Relaxed structures: TaV2

In TaV2, one Ta atom in 8 was replaced by Mo or Hf. All runs used one cell of 24 atoms, in which the atoms and the lattice relaxed.

Mo substituting for Ta in TaV2 (Fd-3m), 1 in 8, relaxed in r2SCAN (VASP):
{"group": "P-43m", "cell": {"a": 7.093}, "sites": [["Mo", "1a", 0, 0, 0], ["Ta", "3c", 0, 0.5, 0.5], ["Ta", "4e", 0.2495, 0.2495, 0.7505], ["V", "4e", 0.3749, 0.3749, 0.3749], ["V", "12i", 0.1245, 0.1245, 0.3743]]}

Mo substituting for Ta in TaV2 (Fd-3m), 1 in 8, relaxed in PBEsol (Quantum ESPRESSO):
{"group": "P-43m", "cell": {"a": 7.032}, "sites": [["Mo", "1a", 0, 0, 0], ["Ta", "3c", 0, 0.5, 0.5], ["Ta", "4e", 0.2493, 0.2493, 0.7507], ["V", "4e", 0.3749, 0.3749, 0.3749], ["V", "12i", 0.1245, 0.1245, 0.3742]]}
